Relaxed structures: SnGe

The amount of As in strained SnGe was varied, by putting it in place of one Ge atom in cells of 32, 16 and 8 atoms. In each cell the atoms and the lattice normal to the strained plane relaxed.

SnGe (I-4m2), under +1.5% of biaxial strain in the (001) plane, relaxed in PBEsol (VASP):
{"group": "I-4m2", "cell": {"a": 4.385, "c": 6.031}, "sites": [["Ge", "2c", 0, 0.5, 0.25], ["Sn", "2a", 0, 0, 0]]}

As substituting for Ge in SnGe (I-4m2), under +1.5% of biaxial strain in the (001) plane, 6.25% As, relaxed in PBEsol (VASP):
{"group": "I-42m", "cell": {"a": 12.401, "c": 12.121}, "sites": [["As", "2a", 0, 0, 0], ["Ge", "2b", 0, 0, 0.5], ["Ge", "4c", 0, 0.5, 0], ["Ge", "8i", 0.2497, 0.2497, 0.4983], ["Ge", "16j", 0.0017, 0.2502, 0.7498], ["Sn", "8i", 0.1251, 0.1251, 0.6243], ["Sn", "8i", 0.1274, 0.1274, 0.1273], ["Sn", "16j", 0.1243, 0.3747, 0.3748]]}

As substituting for Ge in SnGe (I-4m2), under +1.5% of biaxial strain in the (001) plane, 12.5% As, relaxed in PBEsol (VASP):
{"group": "I-4m2", "cell": {"a": 8.769, "c": 12.16}, "sites": [["As", "2d", 0, 0.5, 0.75], ["Ge", "2c", 0, 0.5, 0.25], ["Ge", "4e", 0, 0, 0.2522], ["Ge", "8g", 0.2485, 0.2485, 0.5], ["Sn", "8i", 0, 0.2443, 0.8774], ["Sn", "8i", 0, 0.2513, 0.3746]]}

As substituting for Ge in SnGe (I-4m2), under +1.5% of biaxial strain in the (001) plane, 25% As, relaxed in PBEsol (VASP):
{"group": "I-42m", "cell": {"a": 6.201, "c": 12.259}, "sites": [["As", "2a", 0, 0, 0], ["Ge", "2b", 0, 0, 0.5], ["Ge", "4d", 0, 0.5, 0.25], ["Sn", "8i", 0.2464, 0.2464, 0.6269]]}
